Relaxed structures: MgZn4O5

In MgZn4O5, every Zn atom was replaced by Cu or Cd. Each began in the structure of MgZn4O5, and the atoms and the lattice relaxed within its symmetry.

MgCu4O5 (R-3m), spin-polarized, unstable to distortion according to a learned potential, relaxed in PBEsol (SIESTA) (doubtful):
{"group": "R-3m", "cell": {"a": 2.979, "c": 36.024}, "sites": [["Cu", "6c", 0, 0, 0.1999], ["Cu", "6c", 0, 0, 0.4001], ["Mg", "3a", 0, 0, 0], ["O", "3b", 0, 0, 0.5], ["O", "6c", 0, 0, 0.1009], ["O", "6c", 0, 0, 0.3003]]}

MgCd4O5 (R-3m), relaxed in r2SCAN (VASP):
{"group": "R-3m", "cell": {"a": 3.254, "c": 40.545}, "sites": [["Cd", "6c", 0, 0, 0.2012], ["Cd", "6c", 0, 0, 0.3964], ["Mg", "3a", 0, 0, 0], ["O", "3b", 0, 0, 0.5], ["O", "6c", 0, 0, 0.0976], ["O", "6c", 0, 0, 0.3057]]}

MgCd4O5 (R-3m), relaxed in PBEsol (SIESTA):
{"group": "R-3m", "cell": {"a": 3.254, "c": 40.372}, "sites": [["Cd", "6c", 0, 0, 0.2011], ["Cd", "6c", 0, 0, 0.3968], ["Mg", "3a", 0, 0, 0], ["O", "3b", 0, 0, 0.5], ["O", "6c", 0, 0, 0.0978], ["O", "6c", 0, 0, 0.3053]]}
